Relaxed structures: SrPtNiGa2

One point defect at a time was put into SrPtNiGa2: Ga vacancy (4-fold site); Sr interstitial. The perfect cell has 30 atoms. Its lattice was held, and the atoms relaxed.

SrPtNiGa2 (P4/nmm), relaxed in r2SCAN:
{"group": "P4/nmm", "origin": 2, "cell": {"a": 4.336, "c": 9.974}, "sites": [["Ga", "2b", 0.25, 0.75, 0.5], ["Ga", "2c", 0.25, 0.25, 0.1053], ["Ni", "2a", 0.25, 0.75, 0], ["Pt", "2c", 0.25, 0.25, 0.3644], ["Sr", "2c", 0.25, 0.25, 0.7617]]}

SrPtNiGa2 (P4/nmm), relaxed in PBEsol:
{"group": "P4/nmm", "origin": 2, "cell": {"a": 4.311, "c": 9.901}, "sites": [["Ga", "2b", 0.25, 0.75, 0.5], ["Ga", "2c", 0.25, 0.25, 0.1056], ["Ni", "2a", 0.25, 0.75, 0], ["Pt", "2c", 0.25, 0.25, 0.3635], ["Sr", "2c", 0.25, 0.25, 0.7625]]}

A neutral Ga vacancy (4-fold site) in SrPtNiGa2 (P4/nmm), 30-atom cell, relaxed in r2SCAN:
{"group": "C222", "cell": {"a": 6.133, "b": 18.398, "c": 9.974}, "sites": [["Ga", "2c", 0, 0.5, 0.5], ["Ga", "4h", 0, 0.1626, 0.5], ["Ga", "4h", 0, 0.3325, 0.5], ["Ga", "4k", 0.25, 0.25, 0.8928], ["Ga", "8l", 0.2491, 0.4167, 0.1041], ["Ni", "2a", 0, 0, 0], ["Ni", "2b", 0, 0.5, 0], ["Ni", "4g", 0, 0.1673, 0], ["Ni", "4g", 0, 0.3331, 0], ["Pt", "4k", 0.25, 0.25, 0.6341], ["Pt", "8l", 0.2405, 0.4143, 0.3621], ["Sr", "4k", 0.25, 0.25, 0.2393], ["Sr", "8l", 0.244, 0.0811, 0.7554]]}

A neutral Ga vacancy (4-fold site) in SrPtNiGa2 (P4/nmm), 30-atom cell, relaxed in PBEsol:
{"group": "C222", "cell": {"a": 6.097, "b": 18.292, "c": 9.901}, "sites": [["Ga", "2c", 0, 0.5, 0.5], ["Ga", "4h", 0, 0.1627, 0.5], ["Ga", "4h", 0, 0.333, 0.5], ["Ga", "4k", 0.25, 0.25, 0.8922], ["Ga", "8l", 0.2492, 0.4166, 0.1047], ["Ni", "2a", 0, 0, 0], ["Ni", "2b", 0, 0.5, 0], ["Ni", "4g", 0, 0.1674, 0], ["Ni", "4g", 0, 0.3329, 0], ["Pt", "4k", 0.25, 0.25, 0.6344], ["Pt", "8l", 0.2424, 0.4151, 0.362], ["Sr", "4k", 0.25, 0.25, 0.2391], ["Sr", "8l", 0.2447, 0.0812, 0.7566]]}

A neutral Sr interstitial in SrPtNiGa2 (P4/nmm), 30-atom cell, relaxed in r2SCAN:
31
Lattice="4.3363 4.3363 0 -4.3363 8.6727 0 0 0 9.9739" pbc="T T T"
Ni 0 0 0.085
Ni 0.009 4.543 0.119
Ni -0.009 8.466 0.119
Sr 2.168 2.168 0.791
Ga -0.62 2.277 0.946
Ga 0.62 10.732 0.946
Ga 0 6.505 1.537
Sr -2.168 4.336 2.582
Sr 2.121 4.561 2.674
Sr -2.121 8.448 2.674
Pt 0.068 2.165 3.474
Pt -0.068 10.844 3.474
Pt 0 6.505 4.009
Ga 0 0 4.981
Ga 2.168 2.168 4.963
Ga -2.31 6.454 5.045
Ga 2.31 6.555 5.045
Ga -0.051 4.179 5.067
Ga 0.051 8.83 5.067
Pt 2.168 4.327 6.261
Pt -2.168 8.682 6.261
Pt -2.168 4.336 6.468
Sr 0 6.505 7.415
Ni 2.168 2.168 7.608
Sr -0.346 2.121 7.716
Sr 0.346 10.888 7.716
Ga 2.064 4.299 8.809
Ga -2.064 8.71 8.809
Ga -2.168 4.336 9.117
Ni 1.653 6.405 9.916
Ni -1.653 6.604 9.916

A neutral Sr interstitial in SrPtNiGa2 (P4/nmm), 30-atom cell, relaxed in PBEsol:
31
Lattice="4.3114 4.3114 0 -4.3114 8.6228 0 0 0 9.901" pbc="T T T"
Ni 0 0 0.105
Ni 0.015 4.509 0.133
Ni -0.015 8.425 0.133
Sr 2.156 2.156 0.793
Ga -0.629 2.263 0.921
Ga 0.629 10.671 0.921
Ga 0 6.467 1.558
Sr -2.156 4.311 2.561
Sr 2.109 4.536 2.645
Sr -2.109 8.398 2.645
Pt 0.071 2.149 3.423
Pt -0.071 10.785 3.423
Pt 0 6.467 4.001
Ga 0 0 4.931
Ga 2.156 2.156 4.917
Ga -0.044 4.145 5.027
Ga -2.308 6.421 5.004
Ga 2.308 6.513 5.004
Ga 0.044 8.789 5.027
Pt 2.16 4.301 6.227
Pt -2.16 8.633 6.227
Pt -2.156 4.311 6.427
Sr 0 6.467 7.349
Ni 2.156 2.156 7.563
Sr -0.348 2.109 7.665
Sr 0.348 10.826 7.665
Ga 2.064 4.281 8.762
Ga -2.064 8.653 8.762
Ga -2.156 4.311 9.044
Ni 1.606 6.388 9.826
Ni -1.606 6.546 9.826
